Relaxed structures: InGaPAs

In InGaPAs, every P atom was replaced by N or Sb. Each began in the structure of InGaPAs, and the atoms and the lattice relaxed within its symmetry.

InGaPAs (Cm), relaxed in PBEsol (VASP):
{"group": "Cm", "cell": {"a": 21.231, "b": 4.076, "c": 7.065, "beta": 109.42}, "sites": [["As", "2a", 0.2842, 0, 0.9489], ["As", "2a", 0.4606, 0, 0.7773], ["As", "2a", 0.4631, 0.5, 0.3127], ["Ga", "2a", 0.0073, 0.5, 0.5065], ["Ga", "2a", 0.1621, 0, 0.8277], ["Ga", "2a", 0.1652, 0.5, 0.3325], ["In", "2a", 0.0054, 0, 0.0073], ["In", "2a", 0.3303, 0, 0.6546], ["In", "2a", 0.3316, 0.5, 0.174], ["P", "2a", 0.1259, 0.5, 0.6248], ["P", "2a", 0.1318, 0, 0.1325], ["P", "2a", 0.2826, 0.5, 0.4512]]}

InGaPAs (Cm), relaxed in LDA (CP2K):
{"group": "Cm", "cell": {"a": 21.089, "b": 4.048, "c": 7.017, "beta": 109.42}, "sites": [["As", "2a", 0.2843, 0, 0.9491], ["As", "2a", 0.4606, 0, 0.7771], ["As", "2a", 0.4631, 0.5, 0.3127], ["Ga", "2a", 0.0073, 0.5, 0.5062], ["Ga", "2a", 0.1622, 0, 0.8279], ["Ga", "2a", 0.165, 0.5, 0.3325], ["In", "2a", 0.0052, 0, 0.007], ["In", "2a", 0.3304, 0, 0.6547], ["In", "2a", 0.3317, 0.5, 0.1741], ["P", "2a", 0.1259, 0.5, 0.6251], ["P", "2a", 0.1317, 0, 0.1325], ["P", "2a", 0.2825, 0.5, 0.4511]]}

InGaNAs (Cm), relaxed in PBEsol (VASP):
{"group": "Cm", "cell": {"a": 18.161, "b": 3.903, "c": 6.9, "beta": 101.7}, "sites": [["As", "2a", 0.276, 0, 0.669], ["As", "2a", 0.4469, 0, 0.0973], ["As", "2a", 0.4854, 0.5, 0.6005], ["Ga", "2a", 0.0188, 0.5, 0.4275], ["Ga", "2a", 0.1533, 0, 0.4512], ["Ga", "2a", 0.1696, 0.5, 0.1817], ["In", "2a", 0.022, 0, 0.9871], ["In", "2a", 0.2987, 0, 0.063], ["In", "2a", 0.3369, 0.5, 0.512], ["N", "2a", 0.1246, 0.5, 0.4236], ["N", "2a", 0.1403, 0, 0.1416], ["N", "2a", 0.2773, 0.5, 0.1954]]}

InGaNAs (Cm), relaxed in LDA (CP2K):
{"group": "Cm", "cell": {"a": 18.069, "b": 3.879, "c": 6.85, "beta": 101.68}, "sites": [["As", "2a", 0.276, 0, 0.6691], ["As", "2a", 0.4472, 0, 0.0969], ["As", "2a", 0.4852, 0.5, 0.5999], ["Ga", "2a", 0.0183, 0.5, 0.4275], ["Ga", "2a", 0.1534, 0, 0.4527], ["Ga", "2a", 0.1695, 0.5, 0.1802], ["In", "2a", 0.0219, 0, 0.9861], ["In", "2a", 0.2994, 0, 0.0629], ["In", "2a", 0.337, 0.5, 0.5132], ["N", "2a", 0.1244, 0.5, 0.4234], ["N", "2a", 0.1401, 0, 0.1422], ["N", "2a", 0.2776, 0.5, 0.1959]]}

InGaSbAs (Cm), relaxed in PBEsol (VASP):
{"group": "Cm", "cell": {"a": 22.453, "b": 4.315, "c": 7.478, "beta": 109.45}, "sites": [["As", "2a", 0.2898, 0, 0.6231], ["As", "2a", 0.4591, 0, 0.1377], ["As", "2a", 0.4609, 0.5, 0.6173], ["Ga", "2a", 0.1637, 0.5, 0.9927], ["Ga", "2a", 0.1723, 0, 0.5101], ["Ga", "2a", 0.4959, 0, 0.4939], ["In", "2a", 0.3352, 0.5, 0.5108], ["In", "2a", 0.3359, 0, 0.992], ["In", "2a", 0.4976, 0.5, 0.9998], ["Sb", "2a", 0.1236, 0.5, 0.6189], ["Sb", "2a", 0.1293, 0, 0.1341], ["Sb", "2a", 0.2866, 0.5, 0.1196]]}

InGaSbAs (Cm), relaxed in LDA (CP2K):
{"group": "Cm", "cell": {"a": 22.267, "b": 4.281, "c": 7.417, "beta": 109.46}, "sites": [["As", "2a", 0.2895, 0, 0.9562], ["As", "2a", 0.4593, 0, 0.7804], ["As", "2a", 0.4609, 0.5, 0.3043], ["Ga", "2a", 0.164, 0.5, 0.3351], ["Ga", "2a", 0.1718, 0, 0.8347], ["Ga", "2a", 0.4961, 0, 0.4975], ["In", "2a", 0.3351, 0.5, 0.1595], ["In", "2a", 0.3359, 0, 0.6796], ["In", "2a", 0.4977, 0.5, 0.9955], ["Sb", "2a", 0.1236, 0.5, 0.6281], ["Sb", "2a", 0.1293, 0, 0.1252], ["Sb", "2a", 0.2868, 0.5, 0.4539]]}
